Relaxed structures: Sn2Si4C5Ge

In Sn2Si4C5Ge, every Sn atom was replaced by Zr, Ta or Pb. Each began in the structure of Sn2Si4C5Ge, and the atoms and the lattice relaxed within its symmetry.

Sn2Si4C5Ge (P3m1), unstable to distortion according to a learned potential, relaxed in r2SCAN+rVV10 (VASP):
{"group": "P3m1", "cell": {"a": 3.16, "c": 19.131}, "sites": [["C", "1a", 0, 0, 0.0209], ["C", "1a", 0, 0, 0.4418], ["C", "1b", "1/3", "2/3", 0.1503], ["C", "1c", "2/3", "1/3", 0.3154], ["C", "1c", "2/3", "1/3", 0.8901], ["Ge", "1b", "1/3", "2/3", 0.7279], ["Si", "1a", 0, 0, 0.1192], ["Si", "1b", "1/3", "2/3", 0.8576], ["Si", "1c", "2/3", "1/3", 0.4126], ["Si", "1c", "2/3", "1/3", 0.9884], ["Sn", "1a", 0, 0, 0.5603], ["Sn", "1b", "1/3", "2/3", 0.2654]]}

Zr2Si4C5Ge (P3m1), unstable to distortion according to a learned potential, relaxed in r2SCAN+rVV10 (VASP):
{"group": "P3m1", "cell": {"a": 3.158, "c": 18.171}, "sites": [["C", "1a", 0, 0, 0.01], ["C", "1a", 0, 0, 0.4624], ["C", "1b", "1/3", "2/3", 0.1472], ["C", "1c", "2/3", "1/3", 0.3282], ["C", "1c", "2/3", "1/3", 0.8724], ["Ge", "1b", "1/3", "2/3", 0.7074], ["Si", "1a", 0, 0, 0.116], ["Si", "1b", "1/3", "2/3", 0.84], ["Si", "1c", "2/3", "1/3", 0.4327], ["Si", "1c", "2/3", "1/3", 0.9779], ["Zr", "1a", 0, 0, 0.5833], ["Zr", "1b", "1/3", "2/3", 0.2726]]}

Ta2Si4C5Ge (P3m1), relaxed in r2SCAN+rVV10 (VASP):
{"group": "P3m1", "cell": {"a": 3.116, "c": 17.763}, "sites": [["C", "1a", 0, 0, 0.0112], ["C", "1a", 0, 0, 0.4633], ["C", "1b", "1/3", "2/3", 0.152], ["C", "1c", "2/3", "1/3", 0.3251], ["C", "1c", "2/3", "1/3", 0.8701], ["Ge", "1b", "1/3", "2/3", 0.7013], ["Si", "1a", 0, 0, 0.1195], ["Si", "1b", "1/3", "2/3", 0.8367], ["Si", "1c", "2/3", "1/3", 0.4357], ["Si", "1c", "2/3", "1/3", 0.9781], ["Ta", "1a", 0, 0, 0.5831], ["Ta", "1b", "1/3", "2/3", 0.274]]}

Pb2Si4C5Ge (P3m1), unstable to distortion according to a learned potential, relaxed in rev-vdW-DF2 (VASP):
{"group": "P3m1", "cell": {"a": 3.198, "c": 19.681}, "sites": [["C", "1a", 0, 0, 0.0189], ["C", "1a", 0, 0, 0.4406], ["C", "1b", "1/3", "2/3", 0.1439], ["C", "1c", "2/3", "1/3", 0.3191], ["C", "1c", "2/3", "1/3", 0.8914], ["Ge", "1b", "1/3", "2/3", 0.7327], ["Pb", "1a", 0, 0, 0.5652], ["Pb", "1b", "1/3", "2/3", 0.2618], ["Si", "1a", 0, 0, 0.1148], ["Si", "1b", "1/3", "2/3", 0.8593], ["Si", "1c", "2/3", "1/3", 0.415], ["Si", "1c", "2/3", "1/3", 0.9871]]}

Pb2Si4C5Ge (P3m1), unstable to distortion according to a learned potential, relaxed in r2SCAN+rVV10 (VASP):
{"group": "P3m1", "cell": {"a": 3.186, "c": 19.641}, "sites": [["C", "1a", 0, 0, 0.0185], ["C", "1a", 0, 0, 0.441], ["C", "1b", "1/3", "2/3", 0.1431], ["C", "1c", "2/3", "1/3", 0.3199], ["C", "1c", "2/3", "1/3", 0.8913], ["Ge", "1b", "1/3", "2/3", 0.7335], ["Pb", "1a", 0, 0, 0.5654], ["Pb", "1b", "1/3", "2/3", 0.2617], ["Si", "1a", 0, 0, 0.1142], ["Si", "1b", "1/3", "2/3", 0.8594], ["Si", "1c", "2/3", "1/3", 0.4153], ["Si", "1c", "2/3", "1/3", 0.9868]]}
